Relaxed structures: CsBe2BO3F2

One point defect at a time was put into CsBe2BO3F2: Be vacancy; B vacancy. The perfect cell has 36 atoms. Its lattice was held, and the atoms relaxed.

A neutral Be vacancy in CsBe2BO3F2 (R32), 36-atom cell, spin-polarized, relaxed in PBE (VASP):
{"group": "R3", "cell": {"a": 8.987, "c": 21.88}, "sites": [["B", "3a", 0, 0, 0.0065], ["B", "9b", 0.0019, 0.5039, 0.9978], ["Be", "3a", 0, 0, 0.3054], ["Be", "9b", 0.1668, 0.8307, 0.0295], ["Be", "9b", 0.1688, 0.8254, 0.6402], ["Cs", "3a", 0, 0, 0.5172], ["Cs", "9b", 0.0058, 0.498, 0.4931], ["F", "3a", 0, 0, 0.2358], ["F", "3a", 0, 0, 0.7667], ["F", "9b", 0.1713, 0.8038, 0.5702], ["F", "9b", 0.1734, 0.8233, 0.0996], ["O", "9b", 0.0005, 0.1542, 0.0065], ["O", "9b", 0.012, 0.6776, 0.3359], ["O", "9b", 0.0128, 0.1761, 0.3345], ["O", "9b", 0.1539, 0.4709, 0.3181]]}

A neutral B vacancy in CsBe2BO3F2 (R32), 36-atom cell, spin-polarized, relaxed in PBE (VASP):
{"group": "R32", "cell": {"a": 8.987, "c": 21.88}, "sites": [["B", "9e", 0, 0.4978, 0.5], ["Be", "6c", 0, 0, 0.1906], ["Be", "18f", 0.0018, 0.5058, 0.1944], ["Cs", "3a", 0, 0, 0], ["Cs", "9d", 0, 0.4947, 0], ["F", "6c", 0, 0, 0.2613], ["F", "18f", 0.0002, 0.5067, 0.265], ["O", "9e", 0, 0.1684, 0.5], ["O", "9e", 0, 0.6516, 0.5], ["O", "18f", 0.0115, 0.1787, 0.8357]]}
